Crystal record: RuCoSi4 (C2/m)

The starting structure is that of CoSi2 (Fm-3m), with 1/2 of the Co replaced by Ru in one ordered arrangement.

How was it computed?
The DFT code relaxed the cell in PBEsol, with the DFT code's soft PAW datasets, plane waves to 420 eV, Gaussian smearing of 0.1 eV. A copy was also relaxed with the machine-learned potential MACE-MPA-0.

Computing times, on virtual CPUs of a shared Intel Xeon (Granite Rapids) server
Method | k-points | One run
PBEsol | 8×8×4 | 1.8 min on 1 CPU
r2SCAN | 8×8×4 | 2 min on 1 CPU
MACE-MPA-0 | n/a | under 1 s on 1 CPU
One run is the wall time to compute the 12-atom cell from scratch, at fixed geometry with those k-points, plus any analysis of its bands, orbitals and charges, which differs between methods.

The density of states is a broadened average over interpolated bands, and can be 20% or more from the value at the Fermi level itself. The properties listed below are for a state with no moment on Co.

Where are the atoms?
Monoclinic, C2/m (No. 12), with a = 12.413 Å, b = 3.732 Å, c = 6.975 Å, β = 95.0°
Si 4i (0.3155, 0, 0.419), 4i (0.1956, 0, 0.091), 4i (0.5804, 0, 0.238), 4i (0.0543, 0, 0.681)
Co 4i (0.1331, 0, 0.401)
Ru 4i (0.3946, 0, 0.097)

What does the calculation predict?
Property | Method and value
Formation energy (eV/atom) | PBEsol gives −0.512, MACE-MPA-0 gives −0.424
Volume per atom (Å³) | PBEsol gives 13.41, MACE-MPA-0 gives 13.86
Bulk modulus (GPa) | PBEsol gives 193, MACE-MPA-0 gives 167
Density of states within 0.4 eV of E_F (states/eV per atom) | PBEsol gives 0.35
Shear modulus (GPa) | PBEsol gives 66, MACE-MPA-0 gives 46
Debye temperature from elasticity (K) | PBEsol gives 484, MACE-MPA-0 gives 408
Highest phonon at Γ (cm⁻¹) | PBEsol gives 428, MACE-MPA-0 gives 359

It has no band gap in PBEsol.

What is known of its stability?
At 0 K, PBEsol finds no imaginary vibration at the zone centre, though MACE-MPA-0 finds it unstable, with imaginary vibration in a supercell of 48 atoms (down to 85i cm⁻¹).